Trigonal Ca2MnZnO2SeS from first principles

This crystal was derived from Sr2MnZnO2S2 (P3m1) by making a 2 + 2 superlattice of S and Se (0001) planes, then replacing Sr by Ca.

Method
We optimised the atoms and lattice with plane-wave HSE06 in VASP, keeping the symmetry. For comparison we relaxed it with r2SCAN (VASP).

Computing times, on virtual CPUs of a shared Intel Xeon server
Method | k-points | One run
HSE06 (VASP) | 3×3×1 | not given
r2SCAN (VASP) | 7×7×1 | not given
PBEsol+DMFT (w2dynamics) | 10×10×2 | 14 min on 8 CPUs
One run is the wall time to compute the 16-atom cell from scratch, at fixed geometry with those k-points, plus any analysis of its bands, orbitals and charges, which differs between methods. Semilocal runs correct the energies, forces and stresses of HSE06 (VASP) for a coarse k-mesh, and a single run's time leaves them out. DMFT's k-points and times are for primitive cells, which can have fewer atoms, and one run covers its bands and all the iterations of its loop.

The formation energy's elemental references include antiferromagnetic fcc Mn and the S8 molecule. The HSE06 k-mesh is coarse, which can put its gap about 0.1 eV off. Bulk Ca2MnZnO2SeS was computed with parallel spins. At its relaxed geometry under PBEsol, one antiparallel start ends within 15 meV per magnetic atom, so the true order is left open.

Structure
Trigonal, P3m1 (No. 156), with a = 3.828 Å, c = 23.516 Å
O 1c (2/3, 1/3, 0.0251), 1c (2/3, 1/3, 0.5372), 1c (2/3, 1/3, 0.2777), 1c (2/3, 1/3, 0.7781)
Se 1a (0, 0, 0.1519), 1b (1/3, 2/3, 0.4133)
S 1a (0, 0, 0.6573), 1b (1/3, 2/3, 0.9058)
Mn 1c (2/3, 1/3, 0.3608), 1c (2/3, 1/3, 0.8612)
Zn 1c (2/3, 1/3, 0.1059), 1c (2/3, 1/3, 0.6179)
Ca 1a (0, 0, 0.5074), 1a (0, 0, 0.9954), 1b (1/3, 2/3, 0.2469), 1b (1/3, 2/3, 0.7475)

Properties
Property | HSE06 | r2SCAN
Band gap (eV) | 2.18 | 1.27
Formation energy (eV/atom) | −2.008 | −2.092
Spin moment per atom (μB) | 0.62 | 0.62
Volume per atom (Å³) | 18.66 | 18.47

In HSE06 the valence edge is mainly Se p and Mn d. PBEsol in the program VASP disagrees on the band gap, giving 0.17 eV. SOGGA typically makes a semiconductor's gap 1.2 eV too narrow. SOGGA in the program VASP disagrees on the band gap, giving 0.40 eV. Dynamical mean-field theory (PBEsol+DMFT in w2dynamics; U = 6.8 eV and J = 0.76 eV on Mn d; a static U of 8 eV on O p and 3 eV on S p and 3 eV on Se p) describes the paramagnet at 600 K. Such results depend on U and J, and a gap is typically 0.6 eV off. The paramagnet is an insulator, whose gap is set by a wide band with few states. It has a gap of about 2.3 eV and unscreened d moments of up to 4.8 μB.

Stability
At 0 K, the machine-learned potential MACE-MPA-0 finds no imaginary vibration in a supercell of 64 atoms.